Relaxed structures: Al4C2Ge

Hydrostatic pressure was applied to Al4C2Ge. The atoms and the lattice relaxed at each pressure.

Al4C2Ge (R3m), at 3 GPa, relaxed in PBE (doubtful: the k-mesh, or the interpolation on it, may be too coarse):
{"group": "R3m", "cell": {"a": 3.198, "c": 33.765}, "sites": [["Al", "3a", 0, 0, 0.1109], ["Al", "3a", 0, 0, 0.3169], ["Al", "3a", 0, 0, 0.7103], ["Al", "3a", 0, 0, 0.8381], ["C", "3a", 0, 0, 0.0144], ["C", "3a", 0, 0, 0.7679], ["Ge", "3a", 0, 0, 0.2415]]}

Al4C2Ge (R3m), at 9 GPa, relaxed in PBE (doubtful: the k-mesh, or the interpolation on it, may be too coarse):
{"group": "R3m", "cell": {"a": 3.172, "c": 32.283}, "sites": [["Al", "3a", 0, 0, 0.1591], ["Al", "3a", 0, 0, 0.2898], ["Al", "3a", 0, 0, 0.6852], ["Al", "3a", 0, 0, 0.8869], ["C", "3a", 0, 0, 0.2301], ["C", "3a", 0, 0, 0.9868], ["Ge", "3a", 0, 0, 0.7622]]}
